Relaxed structures: Sn2Ge2STe3

In Sn2Ge2STe3, one Sn atom in 8 (3-fold site) was replaced by Al, In or Sb. All runs used one cell of 32 atoms, in which the atoms and the lattice relaxed.

Al substituting for Sn (3-fold site) in Sn2Ge2STe3 (R3m), 1 in 8, relaxed in r2SCAN:
{"group": "R3m", "cell": {"a": 8.47, "c": 43.373}, "sites": [["Al", "3a", 0, 0, 0.2332], ["Ge", "3a", 0, 0, 0.4992], ["Ge", "3a", 0, 0, 0.7493], ["Ge", "9b", 0.1679, 0.3358, 0.0839], ["Ge", "9b", 0.171, 0.3419, 0.8337], ["S", "3a", 0, 0, 0.877], ["S", "9b", 0.0427, 0.5214, 0.8789], ["Sn", "3a", 0, 0, 0.9938], ["Sn", "9b", 0.0009, 0.5004, 0.9959], ["Sn", "9b", 0.1693, 0.3385, 0.5715], ["Te", "3a", 0, 0, 0.1323], ["Te", "3a", 0, 0, 0.384], ["Te", "3a", 0, 0, 0.6243], ["Te", "9b", 0.0043, 0.5021, 0.1335], ["Te", "9b", 0.1673, 0.3346, 0.7167], ["Te", "9b", 0.1706, 0.3412, 0.9548]]}

Al substituting for Sn (3-fold site) in Sn2Ge2STe3 (R3m), 1 in 8, relaxed in PBEsol:
{"group": "R3m", "cell": {"a": 8.451, "c": 40.682}, "sites": [["Al", "3a", 0, 0, 0.7616], ["Ge", "3a", 0, 0, 0.2491], ["Ge", "3a", 0, 0, 0.4979], ["Ge", "9b", 0.012, 0.506, 0.2457], ["Ge", "9b", 0.024, 0.512, 0.4956], ["S", "3a", 0, 0, 0.127], ["S", "9b", 0.1941, 0.3881, 0.4581], ["Sn", "3a", 0, 0, 0.0047], ["Sn", "9b", 0.0038, 0.5019, 0.0015], ["Sn", "9b", 0.0045, 0.5022, 0.7626], ["Te", "3a", 0, 0, 0.379], ["Te", "3a", 0, 0, 0.6187], ["Te", "3a", 0, 0, 0.8709], ["Te", "9b", 0.0034, 0.5017, 0.6181], ["Te", "9b", 0.0122, 0.5061, 0.3816], ["Te", "9b", 0.1706, 0.3412, 0.2005]]}

In substituting for Sn (3-fold site) in Sn2Ge2STe3 (R3m), 1 in 8, relaxed in r2SCAN:
{"group": "R3m", "cell": {"a": 8.454, "c": 44.049}, "sites": [["Ge", "3a", 0, 0, 0.2475], ["Ge", "3a", 0, 0, 0.4966], ["Ge", "9b", 0.1678, 0.3355, 0.5831], ["Ge", "9b", 0.1705, 0.3409, 0.8357], ["In", "3a", 0, 0, 0.7639], ["S", "3a", 0, 0, 0.1249], ["S", "9b", 0.0292, 0.5146, 0.1257], ["Sn", "3a", 0, 0, 0.0031], ["Sn", "9b", 0.1668, 0.3336, 0.3362], ["Sn", "9b", 0.1685, 0.337, 0.0961], ["Te", "3a", 0, 0, 0.3749], ["Te", "3a", 0, 0, 0.6158], ["Te", "3a", 0, 0, 0.8675], ["Te", "9b", 0.0018, 0.5009, 0.3746], ["Te", "9b", 0.0019, 0.5009, 0.868], ["Te", "9b", 0.1673, 0.3347, 0.9491]]}

In substituting for Sn (3-fold site) in Sn2Ge2STe3 (R3m), 1 in 8, relaxed in PBEsol:
{"group": "R3m", "cell": {"a": 8.388, "c": 42.008}, "sites": [["Ge", "3a", 0, 0, 0.246], ["Ge", "3a", 0, 0, 0.4962], ["Ge", "9b", 0.1678, 0.3355, 0.5812], ["Ge", "9b", 0.1694, 0.3388, 0.8327], ["In", "3a", 0, 0, 0.7634], ["S", "3a", 0, 0, 0.1267], ["S", "9b", 0.0209, 0.5104, 0.1276], ["Sn", "3a", 0, 0, 0.0025], ["Sn", "9b", 0.1668, 0.3337, 0.3351], ["Sn", "9b", 0.1674, 0.3347, 0.0952], ["Te", "3a", 0, 0, 0.377], ["Te", "3a", 0, 0, 0.6167], ["Te", "3a", 0, 0, 0.8677], ["Te", "9b", 0.0023, 0.5011, 0.8687], ["Te", "9b", 0.0027, 0.5013, 0.3771], ["Te", "9b", 0.1673, 0.3346, 0.9503]]}

Sb substituting for Sn (3-fold site) in Sn2Ge2STe3 (R3m), 1 in 8, relaxed in r2SCAN:
{"group": "R3m", "cell": {"a": 8.511, "c": 43.826}, "sites": [["Ge", "3a", 0, 0, 0.2501], ["Ge", "3a", 0, 0, 0.5016], ["Ge", "9b", 0.0018, 0.5009, 0.2503], ["Ge", "9b", 0.0035, 0.5018, 0.5013], ["S", "3a", 0, 0, 0.123], ["S", "9b", 0.1761, 0.3523, 0.4564], ["Sb", "3a", 0, 0, 0.7633], ["Sn", "3a", 0, 0, 0.0035], ["Sn", "9b", 0.0013, 0.5006, 0.0038], ["Sn", "9b", 0.0051, 0.5025, 0.762], ["Te", "3a", 0, 0, 0.3755], ["Te", "3a", 0, 0, 0.6164], ["Te", "3a", 0, 0, 0.8679], ["Te", "9b", 0.1668, 0.3337, 0.9494], ["Te", "9b", 0.1675, 0.3351, 0.7092], ["Te", "9b", 0.1676, 0.3351, 0.2005]]}

Sb substituting for Sn (3-fold site) in Sn2Ge2STe3 (R3m), 1 in 8, relaxed in PBEsol:
{"group": "R3m", "cell": {"a": 8.46, "c": 41.363}, "sites": [["Ge", "3a", 0, 0, 0.2473], ["Ge", "3a", 0, 0, 0.4991], ["Ge", "9b", 0.0035, 0.5017, 0.2477], ["Ge", "9b", 0.0062, 0.5031, 0.4984], ["S", "3a", 0, 0, 0.1268], ["S", "9b", 0.1768, 0.3536, 0.4596], ["Sb", "3a", 0, 0, 0.761], ["Sn", "3a", 0, 0, 0.0005], ["Sn", "9b", 0.0024, 0.5012, 0.0022], ["Sn", "9b", 0.0038, 0.5019, 0.7626], ["Te", "3a", 0, 0, 0.3782], ["Te", "3a", 0, 0, 0.6177], ["Te", "3a", 0, 0, 0.8692], ["Te", "9b", 0.1667, 0.3335, 0.9503], ["Te", "9b", 0.1679, 0.3359, 0.2012], ["Te", "9b", 0.168, 0.336, 0.7114]]}
